Cubic FeRu from first principles

This crystal was modelled from Fe (Fm-3m) by making a 4 + 4 superlattice of Fe and Ru (001) planes, then relaxing it anew from the CuPt type structure, then rearranging the Fe and Ru atoms into a pattern of space group Fd-3m.

Method
We optimised the atoms and lattice with plane-wave PBEsol in GPAW, keeping the symmetry. For comparison we relaxed it with the machine-learned potential PET-OMat-S.

Computing times, on virtual CPUs of a shared Intel Xeon server
Method | k-points | One run
PBEsol (GPAW) | 9×9×9 | 83 s on 8 CPUs
r2SCAN (VASP) | 9×9×9 | not given
PET-OMat-S | n/a | under 1 s on 1 CPU
One run is the wall time to compute the 8-atom cell from scratch, at fixed geometry with those k-points, plus any analysis of its bands, orbitals and charges, which differs between methods.

Bulk FeRu (Fd-3m order) was computed with parallel spins. At its relaxed geometry under PBEsol, one antiparallel start ends about 15 meV per magnetic atom lower, so the moment, gap and stability given are not the ground state's. The k-mesh alone can make changes of about 3% in the density of states, so its trend here is hardly resolved.

Properties
Property | PBEsol | PET-OMat-S
Formation energy (eV/atom) | 0.168 | 0.172
Spin moment per atom (μB) | 0.77 | n/a
Volume per atom (Å³) | 12.18 | 12.91
Bulk modulus (GPa) | n/a | 141

It has no band gap in PBEsol, and the states at the Fermi level are mainly Fe d and Ru d. LDA in the program VASP disagrees on the spin moment per atom, giving 0.00 μB. r2SCAN in the program VASP disagrees on the spin moment per atom, giving 1.18 μB.

Experiment
A sample of this composition has been made, with a cell that fits P63/mmc (Raub and Plate, 1960).

Stability
At 0 K, PBEsol in the program VASP finds no imaginary vibration at the zone centre. In PBEsol it is unstable against its elements.

Structure
The crystal is cubic (Fd-3m). Its primitive cell in JSON:
{"lattice_angstrom": [[2.6303, 1.4822, -4.1916], [2.5352, -1.5005, 4.2434], [0.0317, -2.9823, -4.2178]], "species": ["Fe", "Fe", "Fe", "Fe", "Ru", "Ru", "Ru", "Ru"], "fractional": [[0.0, 0.0, 0.0], [0.0, 0.5, 0.5], [0.5, 0.0, 0.5], [0.0, 0.0, 0.5], [0.5, 0.5, 0.0], [0.5, 0.0, 0.0], [0.5, 0.5, 0.5], [0.0, 0.5, 0.0]]}